Relaxed structures: Mo4IrPt3

In Mo4IrPt3, every Ir atom was replaced by Al, Cu or Rh. Each began in the structure of Mo4IrPt3, and the atoms and the lattice relaxed within its symmetry.

Mo4IrPt3 (Amm2), relaxed in PBEsol (our DFT code):
{"group": "Amm2", "cell": {"a": 2.723, "b": 8.886, "c": 9.768}, "sites": [["Ir", "2b", 0.5, 0, 0.5417], ["Mo", "2a", 0, 0, 0.2945], ["Mo", "2a", 0, 0, 0.7896], ["Mo", "4d", 0, 0.2459, 0.4582], ["Pt", "2b", 0.5, 0, 0.0411], ["Pt", "4e", 0.5, 0.2496, 0.7083]]}

Mo4IrPt3 (Amm2), relaxed in OFR2 (VASP):
{"group": "Amm2", "cell": {"a": 2.728, "b": 8.902, "c": 9.792}, "sites": [["Ir", "2b", 0.5, 0, 0.5418], ["Mo", "2a", 0, 0, 0.2947], ["Mo", "2a", 0, 0, 0.7897], ["Mo", "4d", 0, 0.2459, 0.4581], ["Pt", "2b", 0.5, 0, 0.041], ["Pt", "4e", 0.5, 0.2497, 0.7083]]}

Mo4IrPt3 (Amm2), relaxed in r2SCAN+SOC (our DFT code):
{"group": "Amm2", "cell": {"a": 2.735, "b": 8.926, "c": 9.828}, "sites": [["Ir", "2b", 0.5, 0, 0.5419], ["Mo", "2a", 0, 0, 0.2949], ["Mo", "2a", 0, 0, 0.7897], ["Mo", "4d", 0, 0.2457, 0.458], ["Pt", "2b", 0.5, 0, 0.041], ["Pt", "4e", 0.5, 0.2498, 0.7082]]}

Mo4IrPt3 (Amm2), relaxed in HSE06 (our DFT code):
{"group": "Amm2", "cell": {"a": 2.721, "b": 8.873, "c": 9.797}, "sites": [["Ir", "2b", 0.5, 0, 0.5416], ["Mo", "2a", 0, 0, 0.2956], ["Mo", "2a", 0, 0, 0.7898], ["Mo", "4d", 0, 0.2455, 0.4577], ["Pt", "2b", 0.5, 0, 0.0411], ["Pt", "4e", 0.5, 0.2498, 0.7082]]}

Mo4IrPt3 (Amm2), relaxed in HSE03+SOC (our DFT code):
{"group": "Amm2", "cell": {"a": 2.723, "b": 8.876, "c": 9.8}, "sites": [["Ir", "2b", 0.5, 0, 0.5416], ["Mo", "2a", 0, 0, 0.2955], ["Mo", "2a", 0, 0, 0.79], ["Mo", "4d", 0, 0.2456, 0.4577], ["Pt", "2b", 0.5, 0, 0.0411], ["Pt", "4e", 0.5, 0.2499, 0.7082]]}

Mo4AlPt3 (Amm2), relaxed in PBEsol (our DFT code):
{"group": "Amm2", "cell": {"a": 2.721, "b": 8.935, "c": 9.817}, "sites": [["Al", "2b", 0.5, 0, 0.5457], ["Mo", "2a", 0, 0, 0.2992], ["Mo", "2a", 0, 0, 0.8035], ["Mo", "4d", 0, 0.247, 0.9517], ["Pt", "2b", 0.5, 0, 0.0475], ["Pt", "4e", 0.5, 0.2457, 0.7004]]}

Mo4AlPt3 (Amm2), relaxed in r2SCAN+SOC (our DFT code):
{"group": "Amm2", "cell": {"a": 2.734, "b": 8.966, "c": 9.884}, "sites": [["Al", "2b", 0.5, 0, 0.5461], ["Mo", "2a", 0, 0, 0.2992], ["Mo", "2a", 0, 0, 0.8043], ["Mo", "4d", 0, 0.2473, 0.9514], ["Pt", "2b", 0.5, 0, 0.0483], ["Pt", "4e", 0.5, 0.2446, 0.6996]]}

Mo4AlPt3 (Amm2), relaxed in HSE06 (our DFT code):
{"group": "Amm2", "cell": {"a": 2.716, "b": 8.92, "c": 9.879}, "sites": [["Al", "2b", 0.5, 0, 0.5473], ["Mo", "2a", 0, 0, 0.2996], ["Mo", "2a", 0, 0, 0.8059], ["Mo", "4d", 0, 0.2475, 0.9504], ["Pt", "2b", 0.5, 0, 0.0486], ["Pt", "4e", 0.5, 0.2451, 0.699]]}

Mo4AlPt3 (Amm2), relaxed in HSE03+SOC (our DFT code):
{"group": "Amm2", "cell": {"a": 2.72, "b": 8.923, "c": 9.874}, "sites": [["Al", "2b", 0.5, 0, 0.5469], ["Mo", "2a", 0, 0, 0.2994], ["Mo", "2a", 0, 0, 0.8055], ["Mo", "4d", 0, 0.2474, 0.9507], ["Pt", "2b", 0.5, 0, 0.0486], ["Pt", "4e", 0.5, 0.245, 0.6992]]}

Mo4CuPt3 (Amm2), relaxed in PBEsol (our DFT code):
{"group": "Amm2", "cell": {"a": 2.701, "b": 8.849, "c": 9.743}, "sites": [["Cu", "2b", 0.5, 0, 0.5444], ["Mo", "2a", 0, 0, 0.2982], ["Mo", "2a", 0, 0, 0.7927], ["Mo", "4d", 0, 0.248, 0.4565], ["Pt", "2b", 0.5, 0, 0.0442], ["Pt", "4e", 0.5, 0.2462, 0.7037]]}

Mo4CuPt3 (Amm2), relaxed in r2SCAN+SOC (our DFT code):
{"group": "Amm2", "cell": {"a": 2.713, "b": 8.886, "c": 9.811}, "sites": [["Cu", "2b", 0.5, 0, 0.5449], ["Mo", "2a", 0, 0, 0.2986], ["Mo", "2a", 0, 0, 0.7942], ["Mo", "4d", 0, 0.2479, 0.4559], ["Pt", "2b", 0.5, 0, 0.0448], ["Pt", "4e", 0.5, 0.2454, 0.7028]]}

Mo4CuPt3 (Amm2), relaxed in HSE06 (our DFT code):
{"group": "Amm2", "cell": {"a": 2.7, "b": 8.843, "c": 9.807}, "sites": [["Cu", "2b", 0.5, 0, 0.5449], ["Mo", "2a", 0, 0, 0.2985], ["Mo", "2a", 0, 0, 0.796], ["Mo", "4d", 0, 0.2487, 0.4546], ["Pt", "2b", 0.5, 0, 0.0463], ["Pt", "4e", 0.5, 0.2452, 0.7025]]}

Mo4CuPt3 (Amm2), relaxed in HSE03+SOC (our DFT code):
{"group": "Amm2", "cell": {"a": 2.702, "b": 8.847, "c": 9.808}, "sites": [["Cu", "2b", 0.5, 0, 0.5449], ["Mo", "2a", 0, 0, 0.2984], ["Mo", "2a", 0, 0, 0.7958], ["Mo", "4d", 0, 0.2487, 0.4547], ["Pt", "2b", 0.5, 0, 0.0461], ["Pt", "4e", 0.5, 0.2453, 0.7027]]}

Mo4RhPt3 (Amm2), relaxed in PBEsol (our DFT code):
{"group": "Amm2", "cell": {"a": 2.716, "b": 8.872, "c": 9.766}, "sites": [["Mo", "2a", 0, 0, 0.2947], ["Mo", "2a", 0, 0, 0.7903], ["Mo", "4d", 0, 0.2457, 0.4582], ["Pt", "2b", 0.5, 0, 0.0411], ["Pt", "4e", 0.5, 0.249, 0.7076], ["Rh", "2b", 0.5, 0, 0.5423]]}

Mo4RhPt3 (Amm2), relaxed in OFR2 (VASP):
{"group": "Amm2", "cell": {"a": 2.72, "b": 8.886, "c": 9.792}, "sites": [["Mo", "2a", 0, 0, 0.2948], ["Mo", "2a", 0, 0, 0.7904], ["Mo", "4d", 0, 0.2456, 0.4581], ["Pt", "2b", 0.5, 0, 0.0411], ["Pt", "4e", 0.5, 0.249, 0.7075], ["Rh", "2b", 0.5, 0, 0.5425]]}

Mo4RhPt3 (Amm2), relaxed in r2SCAN+SOC (our DFT code):
{"group": "Amm2", "cell": {"a": 2.728, "b": 8.913, "c": 9.829}, "sites": [["Mo", "2a", 0, 0, 0.2949], ["Mo", "2a", 0, 0, 0.7906], ["Mo", "4d", 0, 0.2456, 0.4579], ["Pt", "2b", 0.5, 0, 0.0411], ["Pt", "4e", 0.5, 0.249, 0.7075], ["Rh", "2b", 0.5, 0, 0.5424]]}

Mo4RhPt3 (Amm2), relaxed in HSE06 (our DFT code):
{"group": "Amm2", "cell": {"a": 2.712, "b": 8.861, "c": 9.798}, "sites": [["Mo", "2a", 0, 0, 0.2955], ["Mo", "2a", 0, 0, 0.7909], ["Mo", "4d", 0, 0.2454, 0.4575], ["Pt", "2b", 0.5, 0, 0.0413], ["Pt", "4e", 0.5, 0.2492, 0.7074], ["Rh", "2b", 0.5, 0, 0.5424]]}

Mo4RhPt3 (Amm2), relaxed in HSE03+SOC (our DFT code):
{"group": "Amm2", "cell": {"a": 2.714, "b": 8.864, "c": 9.802}, "sites": [["Mo", "2a", 0, 0, 0.2954], ["Mo", "2a", 0, 0, 0.791], ["Mo", "4d", 0, 0.2455, 0.4575], ["Pt", "2b", 0.5, 0, 0.0413], ["Pt", "4e", 0.5, 0.2492, 0.7074], ["Rh", "2b", 0.5, 0, 0.5424]]}
